Relaxed structures: NiTi

In NiTi at 16 GPa, every Ni atom was replaced by Pd or Pt. Each began in the structure of NiTi, and the atoms and the lattice relaxed at 16 GPa within its symmetry.

NiTi (Pm-3m), at 16 GPa, relaxed in BEEF-vdW (VASP):
{"group": "Pm-3m", "cell": {"a": 2.929}, "sites": [["Ni", "1b", 0.5, 0.5, 0.5], ["Ti", "1a", 0, 0, 0]]}

NiTi (Pm-3m), at 16 GPa, relaxed in MS2 (GPAW):
{"group": "Pm-3m", "cell": {"a": 2.908}, "sites": [["Ni", "1b", 0.5, 0.5, 0.5], ["Ti", "1a", 0, 0, 0]]}

PdTi (Pm-3m), at 16 GPa, relaxed in r2SCAN (VASP):
{"group": "Pm-3m", "cell": {"a": 3.076}, "sites": [["Pd", "1b", 0.5, 0.5, 0.5], ["Ti", "1a", 0, 0, 0]]}

PdTi (Pm-3m), at 16 GPa, relaxed in PBEsol (VASP):
{"group": "Pm-3m", "cell": {"a": 3.05}, "sites": [["Pd", "1b", 0.5, 0.5, 0.5], ["Ti", "1a", 0, 0, 0]]}

PdTi (Pm-3m), at 16 GPa, relaxed in BEEF-vdW (VASP):
{"group": "Pm-3m", "cell": {"a": 3.092}, "sites": [["Pd", "1b", 0.5, 0.5, 0.5], ["Ti", "1a", 0, 0, 0]]}

PdTi (Pm-3m), at 16 GPa, relaxed in MS2 (GPAW):
{"group": "Pm-3m", "cell": {"a": 3.068}, "sites": [["Pd", "1b", 0.5, 0.5, 0.5], ["Ti", "1a", 0, 0, 0]]}

PdTi (Pm-3m), at 16 GPa, relaxed in HSE06 (VASP):
{"group": "Pm-3m", "cell": {"a": 3.069}, "sites": [["Pd", "1b", 0.5, 0.5, 0.5], ["Ti", "1a", 0, 0, 0]]}

PtTi (Pm-3m), at 16 GPa, relaxed in r2SCAN (VASP):
{"group": "Pm-3m", "cell": {"a": 3.093}, "sites": [["Pt", "1b", 0.5, 0.5, 0.5], ["Ti", "1a", 0, 0, 0]]}

PtTi (Pm-3m), at 16 GPa, relaxed in PBEsol (VASP):
{"group": "Pm-3m", "cell": {"a": 3.069}, "sites": [["Pt", "1b", 0.5, 0.5, 0.5], ["Ti", "1a", 0, 0, 0]]}

PtTi (Pm-3m), at 16 GPa, relaxed in BEEF-vdW (VASP):
{"group": "Pm-3m", "cell": {"a": 3.107}, "sites": [["Pt", "1b", 0.5, 0.5, 0.5], ["Ti", "1a", 0, 0, 0]]}

PtTi (Pm-3m), at 16 GPa, relaxed in MS2 (GPAW):
{"group": "Pm-3m", "cell": {"a": 3.08}, "sites": [["Pt", "1b", 0.5, 0.5, 0.5], ["Ti", "1a", 0, 0, 0]]}

PtTi (Pm-3m), at 16 GPa, relaxed in HSE06 (VASP):
{"group": "Pm-3m", "cell": {"a": 3.085}, "sites": [["Pt", "1b", 0.5, 0.5, 0.5], ["Ti", "1a", 0, 0, 0]]}
